Crystal record: Al3B3N4Sb2 (Cm)

This crystal was built from Al3B3N4P2 (Cm; itself made from BN by substitution) by replacing P by Sb.

Method
VASP relaxed the cell in LDA, with PBE PAW potentials (B, N, Al, Sb), a 520 eV cutoff, Gaussian smearing of 0.1 eV. A copy was also relaxed with the machine-learned potential PET-OMAD-S.

Computing times, on virtual CPUs of a shared server
Method | k-points | One run
LDA (VASP) | 10×10×10 | 4 min on 12 CPUs
PET-OMAD-S | n/a | under 1 s on 1 CPU
One run is the wall time to compute the 12-atom cell from scratch, at fixed geometry with those k-points, plus any analysis of its bands, orbitals and charges, which differs between methods.

An atom moved by 1.0 Å as the cell relaxed, so its bonds may not be those that it was built with. A machine-learned potential finds that this structure, once disturbed, distorts and gains at least 120 meV per atom. The density of states is a broadened average over interpolated bands, and can be 20% or more from the value at the Fermi level itself.

Structure
data_Al3B3N4Sb2
_symmetry_space_group_name_H-M 'Cm'
_symmetry_Int_Tables_number 8
_cell_length_a 14.895
_cell_length_b 2.757
_cell_length_c 9.612
_cell_angle_alpha 90
_cell_angle_beta 124.14
_cell_angle_gamma 90
loop_
_atom_site_label
_atom_site_fract_x
_atom_site_fract_y
_atom_site_fract_z
B1 0.0432 0 0.0507
B2 0.3996 0 0.2905
B3 0.0601 0 0.5174
N1 0.5867 0 0.0968
N2 0.2837 0 0.1587
N3 0.2601 0 0.425
N4 0.9526 0 0.3575
Al1 0.7355 0 0
Al2 0.735 0 0.2908
Al3 0.2168 0 0.5618
Sb1 0.8558 0 0.8702
Sb2 0.5375 0 0.7139

Stability
At 0 K, PET-OMAD-S finds it unstable, with imaginary vibration at the zone centre (down to 78i cm⁻¹).

Properties
Property | Method and value
Formation energy (eV/atom) | LDA gives −0.484, PET-OMAD-S gives −0.353
Volume per atom (Å³) | LDA gives 13.61, PET-OMAD-S gives 13.75
Density of states within 0.4 eV of E_F (states/eV per atom) | LDA gives 0.10

It has no band gap in LDA.